Crystal record: C4H9NO4Te (Pc)

This crystal was derived from C4H9NO4S (Pc) by replacing S by Te.

Method
VASP relaxed the cell in HSE06+D3, with PBE PAW potentials (H, C, N, O, Te_GW), a 520 eV cutoff, Gaussian smearing of 0.02 eV, 25% exact exchange screened at 0.2 1/Å, and energies, forces and stresses corrected to twice the k-points along each axis by r2SCAN's change. A copy was also relaxed with r2SCAN+D3(BJ) (our DFT code).

Computing times, on virtual CPUs of a shared Intel Xeon server
Method | k-points | One run
HSE06+D3 (VASP) | 2×3×1 | not given
r2SCAN+D3(BJ) (our DFT code) | 4×5×2 | 2 min on 2 CPUs
r2SCAN+D4 (our DFT code) | 4×5×2 | 2.1 min on 4 CPUs
RS-DDH (VASP) | 2×3×1 | not given
HSE06+BSE (VASP) | 4×5×2 | not given
One run is the wall time to compute the 38-atom cell from scratch, at fixed geometry with those k-points, plus any analysis of its bands, orbitals and charges, which differs between methods. One run of RS-DDH (VASP) leaves out the run for its permittivity. Semilocal runs correct the energies, forces and stresses of HSE06+D3 (VASP) for a coarse k-mesh, and a single run's time leaves them out. The time of a method with +BSE in its name includes its semilocal bands and screening, but not the run whose gap it borrows.

Spin-orbit coupling is left out of the properties listed below, though the crystal holds Te. The formation energy's elemental references include diamond-cubic C. HSE06+D3 (VASP): In tests on layered crystals, this functional mostly had a layer's own lattice within 1%, but put the layers 2 to 3% too far apart. The HSE06+D3 k-mesh is coarse, which can put its gap about 0.1 eV off.

Structure
The crystal is monoclinic, Pc (No. 7), with a = 7.654 Å, b = 4.962 Å, c = 11.666 Å, β = 116.4°. Its sites are H 2a (0.857, 0.640, 0.4783), 2a (0.689, 0.385, 0.3931), 2a (0.916, 0.365, 0.2983), 2a (0.091, 0.621, 0.3683), 2a (0.495, 0.160, 0.6441), 2a (0.299, 0.703, 0.1477), 2a (0.282, 0.135, 0.5159), 2a (0.324, 0.045, 0.1484), 2a (0.410, 0.023, 0.8773); C 2a (0.573, 0.674, 0.4717), 2a (0.743, 0.510, 0.4793), 2a (0.020, 0.493, 0.2839), 2a (0.177, 0.319, 0.2767); N 2a (0.349, 0.136, 0.6148); O 2a (0.539, 0.119, 0.8934), 2a (0.476, 0.378, 0.0277), 2a (0.252, 0.372, 0.2037), 2a (0.225, 0.117, 0.3522); Te 2a (0.868, 0.230, 0.6328).

Properties
Band gap (eV): HSE06+D3 gives 4.41, r2SCAN+D3(BJ) gives 3.63
Formation energy (eV/atom): r2SCAN+D3(BJ) gives −0.589
Volume per atom (Å³): HSE06+D3 gives 10.44, r2SCAN+D3(BJ) gives 10.27
Harmonic-mean electron mass (m_e): r2SCAN+D3(BJ) gives 1.248

In HSE06+D3 the gap is direct; the valence edge is mainly Te p. The hybrid RS-DDH in the program VASP disagrees on the band gap, giving 6.03 eV. The machine-learned potential MACE-MPA-0+D3(BJ) has no result, as it relaxes the crystal to another structure. Excitons were added by the Bethe-Salpeter equation (HSE06+BSE, in VASP), on PBEsol bands moved rigidly to the gap of HSE06+D3. In tests, such excitons' binding energies lay up to 35% above those of published calculations. The ions are held still. In a polar crystal their screening weakens the real binding, at times severalfold if it is well under 1 eV. In HSE06+BSE, the lowest direct exciton's binding energy is 2.08 eV. The binding energy counts from the smallest direct gap, and that exciton is dark or weak.